TaWV2P4 (Fmm2)

TaWV2P4 was derived from TaWMo2P4 (Fmm2; itself made from MoP by substitution) by replacing Mo by V.

We optimised the atoms and lattice with plane-wave r2SCAN, keeping the symmetry. For comparison we relaxed it with the hybrid HSE06.

Computing times, on virtual CPUs of a shared AMD EPYC server
Method | k-points | One run
r2SCAN | 10×10×10 | 2 min on 1 CPU
r2SCAN+SOC | 10×10×10 | 2.9 min on 2 CPUs
HSE06 | 8×8×8 | 60 s on 8 CPUs
PBEsol+DMFT (w2dynamics) | 8×8×8 | not given
One run is the wall time to compute the 8-atom cell from scratch, at fixed geometry with those k-points, plus any analysis of its bands, orbitals and charges, which differs between methods. DMFT's k-points and times are for primitive cells, which can have fewer atoms, and one run covers its bands and all the iterations of its loop.

The formation energy's elemental references include orthorhombic P. The resistivity is only the part that phonons cause in a perfect, ordered crystal, by the Boltzmann equation with harmonic phonons and no thermal expansion. In tests, half of 74 compounds measured 1.1 to 2 times r2SCAN's value, or 1.2 to 2.1 times PBEsol's, in part from their defects. A quarter measured more, carbides often several times as much, and a few about a third less than was computed. Spin-orbit coupling is left out, and can matter with Ta or W: in tests with Ta, W, Re, Ir and Pt, leaving it out put the resistivity 4 to 36% low. The mean over directions is the inverse of the mean conductivity, and is near a polycrystal's value. HSE06 tends to make a metal's bands too wide and its moments too large, so a GGA is often nearer to measurement.

Formation energy (eV/atom): r2SCAN gives −0.805, HSE06 gives −0.867
Volume per atom (Å³): r2SCAN gives 14.20, HSE06 gives 13.92
Resistivity from phonons at 300 K (mean over directions), in μΩ cm: r2SCAN gives 27.0

It has no band gap in r2SCAN, and the states at the Fermi level are mainly V d. It has none in HSE06 either. Dynamical mean-field theory (PBEsol+DMFT in w2dynamics; U = 4.9 eV and J = 0.64 eV on V d; a static U of 2 eV on P p) describes the paramagnet at 600 K. Such results depend on U and J, and some true Mott insulators stay metals. The paramagnet is a Fermi liquid. It has a mass enhancement of 1.2 and no large unscreened d moment.

At 0 K, r2SCAN finds no imaginary vibration in a supercell of 216 atoms.

The crystal is orthorhombic (Fmm2). Its primitive cell in JSON:
{"lattice_angstrom": [[0.0, 3.2099, 5.5522], [3.1878, 0.0, 5.5522], [3.1878, 3.2099, 0.0]], "species": ["P", "P", "P", "P", "V", "V", "Ta", "W"], "fractional": [[0.9105, 0.9105, 0.5895], [0.4105, 0.4105, 0.0895], [0.4179, 0.9269, 0.5821], [0.9269, 0.4179, 0.0731], [0.4983, 0.9996, 0.0004], [0.9996, 0.4983, 0.5017], [0.5017, 0.5017, 0.4983], [0.0012, 0.0012, 0.9988]]}